Monoclinic In3P2As from first principles

The starting structure is that of InP (F-43m), with 1/3 of the P replaced by As in one ordered arrangement.

Method
PBEsol: plane-wave DFT (VASP), gave the structure
HSE06@PBE: hybrid DFT (GPAW), at the PBEsol geometry
PET-OMat-S+D3(BJ): machine-learned potential, relaxed for itself
LAK: meta-GGA DFT (VASP), at the PBEsol geometry

Computing times, on virtual CPUs of a shared server
Method | k-points | One run
PBEsol (VASP) | 6×3×6 | not given
LAK (VASP) | 6×3×6 | not given
HSE06@PBE (GPAW) | 3×2×3 | 5.8 min on 4 CPUs
PET-OMat-S+D3(BJ) | n/a | under 1 s on 1 CPU
One run is the wall time to compute the 12-atom cell from scratch, at fixed geometry with those k-points, plus any analysis of its bands, orbitals and charges, which differs between methods.

The formation energy's elemental references include orthorhombic P.

Structure
data_In3P2As
_symmetry_space_group_name_H-M 'Cm'
_symmetry_Int_Tables_number 8
_cell_length_a 18.301
_cell_length_b 4.21
_cell_length_c 8.423
_cell_angle_alpha 90
_cell_angle_beta 103.33
_cell_angle_gamma 90
loop_
_atom_site_label
_atom_site_fract_x
_atom_site_fract_y
_atom_site_fract_z
P1 0.5834 0 0.5412
P2 0.9181 0 0.7069
P3 0.2482 0 0.3771
P4 0.5833 0 0.0421
As1 0.2501 0 0.8724
As2 0.9172 0 0.2101
In1 0.0012 0 0.9962
In2 0.336 0 0.6619
In3 0.6636 0 0.8311
In4 0.666 0 0.334
In5 0.0025 0 0.5051
In6 0.3306 0 0.1718

Properties
Property | Method and value
Band gap (eV) | PBEsol gives 0.18, HSE06@PBE gives 0.91, LAK gives 1.22
Formation energy (eV/atom) | PBEsol gives −0.194, PET-OMat-S+D3(BJ) gives −0.174
Volume per atom (Å³) | PBEsol gives 26.31, PET-OMat-S+D3(BJ) gives 26.54
Bulk modulus (GPa) | PET-OMat-S+D3(BJ) gives 61

The PBEsol gap is so narrow that the bands may be crossed or inverted.

Stability
At 0 K, PET-OMat-S+D3(BJ) finds no imaginary vibration in a supercell of 24 atoms.